Relaxed structures: GeSi6C

In GeSi6C, one Si atom in 48 (site 1 of 6) was replaced by As or Sn. All runs used one cell of 64 atoms, in which the atoms and the lattice relaxed.

GeSi6C (Pmm2), relaxed in r2SCAN (our DFT code):
{"group": "Pmm2", "cell": {"a": 3.669, "b": 3.671, "c": 10.474}, "sites": [["C", "1a", 0, 0, 0.7491], ["Ge", "1c", 0.5, 0, 0.1147], ["Si", "1a", 0, 0, 0.2533], ["Si", "1b", 0, 0.5, 0.387], ["Si", "1b", 0, 0.5, 0.8432], ["Si", "1c", 0.5, 0, 0.655], ["Si", "1d", 0.5, 0.5, 0.5207], ["Si", "1d", 0.5, 0.5, 0.977]]}

GeSi6C (Pmm2), relaxed in PBEsol (our DFT code):
{"group": "Pmm2", "cell": {"a": 3.659, "b": 3.661, "c": 10.446}, "sites": [["C", "1a", 0, 0, 0.749], ["Ge", "1c", 0.5, 0, 0.1141], ["Si", "1a", 0, 0, 0.2536], ["Si", "1b", 0, 0.5, 0.3878], ["Si", "1b", 0, 0.5, 0.8411], ["Si", "1c", 0.5, 0, 0.6569], ["Si", "1d", 0.5, 0.5, 0.5219], ["Si", "1d", 0.5, 0.5, 0.9757]]}

GeSi6C (Pmm2), relaxed in SG4 (VASP):
{"group": "Pmm2", "cell": {"a": 3.646, "b": 3.649, "c": 10.406}, "sites": [["C", "1a", 0, 0, 0.7489], ["Ge", "1c", 0.5, 0, 0.1137], ["Si", "1a", 0, 0, 0.2537], ["Si", "1b", 0, 0.5, 0.3882], ["Si", "1b", 0, 0.5, 0.84], ["Si", "1c", 0.5, 0, 0.6579], ["Si", "1d", 0.5, 0.5, 0.5225], ["Si", "1d", 0.5, 0.5, 0.975]]}

GeSi6C (Pmm2), relaxed in HSE06 (our DFT code):
{"group": "Pmm2", "cell": {"a": 3.662, "b": 3.663, "c": 10.473}, "sites": [["C", "1a", 0, 0, 0.749], ["Ge", "1c", 0.5, 0, 0.1146], ["Si", "1a", 0, 0, 0.2536], ["Si", "1b", 0, 0.5, 0.3874], ["Si", "1b", 0, 0.5, 0.8424], ["Si", "1c", 0.5, 0, 0.6556], ["Si", "1d", 0.5, 0.5, 0.5211], ["Si", "1d", 0.5, 0.5, 0.9764]]}

As substituting for Si (site 1 of 6) in GeSi6C (Pmm2), 1 in 48, relaxed in r2SCAN (our DFT code):
{"group": "Fmm2", "cell": {"a": 14.698, "b": 14.702, "c": 20.908}, "sites": [["As", "4a", 0, 0, 0.4315], ["C", "8c", 0, 0.1247, 0.7504], ["C", "8c", 0, 0.125, 0.2504], ["C", "16e", 0.2496, 0.1246, 0.2505], ["Ge", "16e", 0.1249, 0.125, 0.068], ["Ge", "16e", 0.1262, 0.1245, 0.5681], ["Si", "4a", 0, 0, 0.2035], ["Si", "4a", 0, 0, 0.7039], ["Si", "4a", 0, 0, 0.9314], ["Si", "8b", 0.25, 0.25, 0.2039], ["Si", "8b", 0.25, 0.25, 0.4311], ["Si", "8c", 0, 0.1252, 0.9986], ["Si", "8c", 0, 0.1287, 0.4999], ["Si", "8c", 0, 0.2492, 0.7037], ["Si", "8c", 0, 0.2493, 0.9304], ["Si", "8d", 0.125, 0, 0.8642], ["Si", "8d", 0.125, 0, 0.6373], ["Si", "8d", 0.125, 0, 0.1368], ["Si", "8d", 0.1283, 0, 0.363], ["Si", "8d", 0.2492, 0, 0.9321], ["Si", "8d", 0.2496, 0, 0.2038], ["Si", "16e", 0.1242, 0.1259, 0.2966], ["Si", "16e", 0.125, 0.25, 0.6369], ["Si", "16e", 0.1251, 0.1248, 0.797], ["Si", "16e", 0.1254, 0.2497, 0.8641], ["Si", "16e", 0.2495, 0.1255, 0.9983]]}

As substituting for Si (site 1 of 6) in GeSi6C (Pmm2), 1 in 48, relaxed in PBEsol (our DFT code):
{"group": "Fmm2", "cell": {"a": 14.664, "b": 14.665, "c": 20.851}, "sites": [["As", "4a", 0, 0, 0.4312], ["C", "8c", 0, 0.1247, 0.7505], ["C", "8c", 0, 0.125, 0.2504], ["C", "16e", 0.2495, 0.1245, 0.2505], ["Ge", "16e", 0.1249, 0.1251, 0.0683], ["Ge", "16e", 0.1263, 0.1245, 0.5684], ["Si", "4a", 0, 0, 0.2044], ["Si", "4a", 0, 0, 0.7049], ["Si", "4a", 0, 0, 0.9311], ["Si", "8b", 0.25, 0.25, 0.2049], ["Si", "8b", 0.25, 0.25, 0.4308], ["Si", "8c", 0, 0.1253, 0.9985], ["Si", "8c", 0, 0.129, 0.4998], ["Si", "8c", 0, 0.2492, 0.9299], ["Si", "8c", 0, 0.2492, 0.7047], ["Si", "8d", 0.125, 0, 0.8637], ["Si", "8d", 0.125, 0, 0.638], ["Si", "8d", 0.125, 0, 0.1374], ["Si", "8d", 0.1285, 0, 0.3625], ["Si", "8d", 0.2491, 0, 0.9319], ["Si", "8d", 0.2496, 0, 0.2048], ["Si", "16e", 0.1243, 0.1259, 0.2957], ["Si", "16e", 0.1249, 0.25, 0.6376], ["Si", "16e", 0.1252, 0.1247, 0.7961], ["Si", "16e", 0.1254, 0.2497, 0.8635], ["Si", "16e", 0.2495, 0.1255, 0.9982]]}

As substituting for Si (site 1 of 6) in GeSi6C (Pmm2), 1 in 48, relaxed in SG4 (VASP):
{"group": "Fmm2", "cell": {"a": 14.613, "b": 14.613, "c": 20.771}, "sites": [["As", "4a", 0, 0, 0.4311], ["C", "8c", 0, 0.1248, 0.7505], ["C", "8c", 0, 0.125, 0.2504], ["C", "16e", 0.2495, 0.1245, 0.2506], ["Ge", "16e", 0.1249, 0.1251, 0.0684], ["Ge", "16e", 0.1263, 0.1245, 0.5685], ["Si", "4a", 0, 0, 0.2049], ["Si", "4a", 0, 0, 0.7055], ["Si", "4a", 0, 0, 0.931], ["Si", "8b", 0.25, 0.25, 0.2054], ["Si", "8b", 0.25, 0.25, 0.4306], ["Si", "8c", 0, 0.1253, 0.9984], ["Si", "8c", 0, 0.1292, 0.4998], ["Si", "8c", 0, 0.2492, 0.9296], ["Si", "8c", 0, 0.2493, 0.7052], ["Si", "8d", 0.125, 0, 0.6383], ["Si", "8d", 0.125, 0, 0.8634], ["Si", "8d", 0.125, 0, 0.1377], ["Si", "8d", 0.1286, 0, 0.3622], ["Si", "8d", 0.2491, 0, 0.9317], ["Si", "8d", 0.2496, 0, 0.2053], ["Si", "16e", 0.1243, 0.1259, 0.2952], ["Si", "16e", 0.1249, 0.2499, 0.6379], ["Si", "16e", 0.1252, 0.1247, 0.7955], ["Si", "16e", 0.1255, 0.2497, 0.8632], ["Si", "16e", 0.2494, 0.1256, 0.9982]]}

As substituting for Si (site 1 of 6) in GeSi6C (Pmm2), 1 in 48, relaxed in HSE06 (our DFT code):
{"group": "Fmm2", "cell": {"a": 14.663, "b": 14.675, "c": 20.902}, "sites": [["As", "4a", 0, 0, 0.4313], ["C", "8c", 0, 0.1247, 0.7505], ["C", "8c", 0, 0.125, 0.2505], ["C", "16e", 0.2496, 0.1246, 0.2506], ["Ge", "16e", 0.1249, 0.1251, 0.0681], ["Ge", "16e", 0.1263, 0.1245, 0.5682], ["Si", "4a", 0, 0, 0.2039], ["Si", "4a", 0, 0, 0.7044], ["Si", "4a", 0, 0, 0.9312], ["Si", "8b", 0.25, 0.25, 0.2043], ["Si", "8b", 0.25, 0.25, 0.4309], ["Si", "8c", 0, 0.1252, 0.9984], ["Si", "8c", 0, 0.1287, 0.4997], ["Si", "8c", 0, 0.2492, 0.7042], ["Si", "8c", 0, 0.2493, 0.9301], ["Si", "8d", 0.125, 0, 0.8639], ["Si", "8d", 0.125, 0, 0.6377], ["Si", "8d", 0.125, 0, 0.1372], ["Si", "8d", 0.1283, 0, 0.3628], ["Si", "8d", 0.2492, 0, 0.9319], ["Si", "8d", 0.2496, 0, 0.2043], ["Si", "16e", 0.1243, 0.1259, 0.2963], ["Si", "16e", 0.1249, 0.25, 0.6373], ["Si", "16e", 0.1251, 0.1248, 0.7967], ["Si", "16e", 0.1254, 0.2497, 0.8638], ["Si", "16e", 0.2495, 0.1255, 0.9981]]}

Sn substituting for Si (site 1 of 6) in GeSi6C (Pmm2), 1 in 48, relaxed in r2SCAN (our DFT code):
{"group": "Fmm2", "cell": {"a": 14.723, "b": 14.732, "c": 21.021}, "sites": [["C", "8c", 0, 0.125, 0.25], ["C", "8c", 0, 0.1254, 0.7504], ["C", "16e", 0.2484, 0.1262, 0.75], ["Ge", "16e", 0.125, 0.1246, 0.0673], ["Ge", "16e", 0.127, 0.1264, 0.5693], ["Si", "4a", 0, 0, 0.2032], ["Si", "4a", 0, 0, 0.7036], ["Si", "4a", 0, 0, 0.9311], ["Si", "8b", 0.25, 0.25, 0.2035], ["Si", "8b", 0.25, 0.25, 0.4314], ["Si", "8c", 0, 0.1234, 0.9981], ["Si", "8c", 0, 0.1345, 0.5038], ["Si", "8c", 0, 0.2478, 0.9318], ["Si", "8c", 0, 0.2495, 0.203], ["Si", "8d", 0.1238, 0, 0.8643], ["Si", "8d", 0.1246, 0, 0.6366], ["Si", "8d", 0.1253, 0, 0.1365], ["Si", "8d", 0.1334, 0, 0.3601], ["Si", "8d", 0.2477, 0, 0.9312], ["Si", "8d", 0.2494, 0, 0.7033], ["Si", "16e", 0.1245, 0.1254, 0.7975], ["Si", "16e", 0.1249, 0.2497, 0.3648], ["Si", "16e", 0.1258, 0.2485, 0.1371], ["Si", "16e", 0.1267, 0.126, 0.2964], ["Si", "16e", 0.2499, 0.125, 0.4981], ["Sn", "4a", 0, 0, 0.4323]]}

Sn substituting for Si (site 1 of 6) in GeSi6C (Pmm2), 1 in 48, relaxed in PBEsol (our DFT code):
{"group": "Fmm2", "cell": {"a": 14.683, "b": 14.691, "c": 20.961}, "sites": [["C", "8c", 0, 0.125, 0.25], ["C", "8c", 0, 0.1254, 0.7504], ["C", "16e", 0.2483, 0.1261, 0.7501], ["Ge", "16e", 0.125, 0.1245, 0.0676], ["Ge", "16e", 0.1273, 0.1264, 0.5697], ["Si", "4a", 0, 0, 0.2041], ["Si", "4a", 0, 0, 0.7046], ["Si", "4a", 0, 0, 0.9306], ["Si", "8b", 0.25, 0.25, 0.2046], ["Si", "8b", 0.25, 0.25, 0.431], ["Si", "8c", 0, 0.1233, 0.998], ["Si", "8c", 0, 0.1348, 0.504], ["Si", "8c", 0, 0.2478, 0.9313], ["Si", "8c", 0, 0.2496, 0.204], ["Si", "8d", 0.1237, 0, 0.8636], ["Si", "8d", 0.1247, 0, 0.6374], ["Si", "8d", 0.1254, 0, 0.1372], ["Si", "8d", 0.1333, 0, 0.3594], ["Si", "8d", 0.2477, 0, 0.9307], ["Si", "8d", 0.2494, 0, 0.7044], ["Si", "16e", 0.1245, 0.1254, 0.7966], ["Si", "16e", 0.1249, 0.2497, 0.3643], ["Si", "16e", 0.1259, 0.2483, 0.1377], ["Si", "16e", 0.1265, 0.1262, 0.2953], ["Si", "16e", 0.2499, 0.1249, 0.4978], ["Sn", "4a", 0, 0, 0.4321]]}

Sn substituting for Si (site 1 of 6) in GeSi6C (Pmm2), 1 in 48, relaxed in SG4 (VASP):
{"group": "Fmm2", "cell": {"a": 14.633, "b": 14.639, "c": 20.881}, "sites": [["C", "8c", 0, 0.125, 0.25], ["C", "8c", 0, 0.1255, 0.7505], ["C", "16e", 0.2483, 0.1261, 0.7501], ["Ge", "16e", 0.125, 0.1245, 0.0677], ["Ge", "16e", 0.1275, 0.1264, 0.57], ["Si", "4a", 0, 0, 0.2047], ["Si", "4a", 0, 0, 0.7053], ["Si", "4a", 0, 0, 0.9304], ["Si", "8b", 0.25, 0.25, 0.2051], ["Si", "8b", 0.25, 0.25, 0.4308], ["Si", "8c", 0, 0.1233, 0.9979], ["Si", "8c", 0, 0.1351, 0.5042], ["Si", "8c", 0, 0.2478, 0.9311], ["Si", "8c", 0, 0.2497, 0.2045], ["Si", "8d", 0.1237, 0, 0.8633], ["Si", "8d", 0.1247, 0, 0.6378], ["Si", "8d", 0.1254, 0, 0.1376], ["Si", "8d", 0.1333, 0, 0.359], ["Si", "8d", 0.2477, 0, 0.9305], ["Si", "8d", 0.2494, 0, 0.7051], ["Si", "16e", 0.1245, 0.1255, 0.7961], ["Si", "16e", 0.1249, 0.2496, 0.3639], ["Si", "16e", 0.1259, 0.2482, 0.138], ["Si", "16e", 0.1264, 0.1263, 0.2947], ["Si", "16e", 0.2499, 0.1249, 0.4977], ["Sn", "4a", 0, 0, 0.4321]]}

Sn substituting for Si (site 1 of 6) in GeSi6C (Pmm2), 1 in 48, relaxed in HSE06 (our DFT code):
{"group": "Fmm2", "cell": {"a": 14.694, "b": 14.703, "c": 21.018}, "sites": [["C", "8c", 0, 0.125, 0.25], ["C", "8c", 0, 0.1254, 0.7505], ["C", "16e", 0.2485, 0.1261, 0.7501], ["Ge", "16e", 0.125, 0.1246, 0.0674], ["Ge", "16e", 0.1271, 0.1264, 0.5694], ["Si", "4a", 0, 0, 0.2035], ["Si", "4a", 0, 0, 0.704], ["Si", "4a", 0, 0, 0.9309], ["Si", "8b", 0.25, 0.25, 0.2039], ["Si", "8b", 0.25, 0.25, 0.4312], ["Si", "8c", 0, 0.1233, 0.9979], ["Si", "8c", 0, 0.1345, 0.5037], ["Si", "8c", 0, 0.2478, 0.9316], ["Si", "8c", 0, 0.2496, 0.2034], ["Si", "8d", 0.1237, 0, 0.8641], ["Si", "8d", 0.1247, 0, 0.6369], ["Si", "8d", 0.1253, 0, 0.1368], ["Si", "8d", 0.1332, 0, 0.36], ["Si", "8d", 0.2477, 0, 0.931], ["Si", "8d", 0.2494, 0, 0.7037], ["Si", "16e", 0.1245, 0.1254, 0.7972], ["Si", "16e", 0.1249, 0.2497, 0.3646], ["Si", "16e", 0.1258, 0.2484, 0.1373], ["Si", "16e", 0.1266, 0.126, 0.2961], ["Si", "16e", 0.2499, 0.1249, 0.4979], ["Sn", "4a", 0, 0, 0.4322]]}
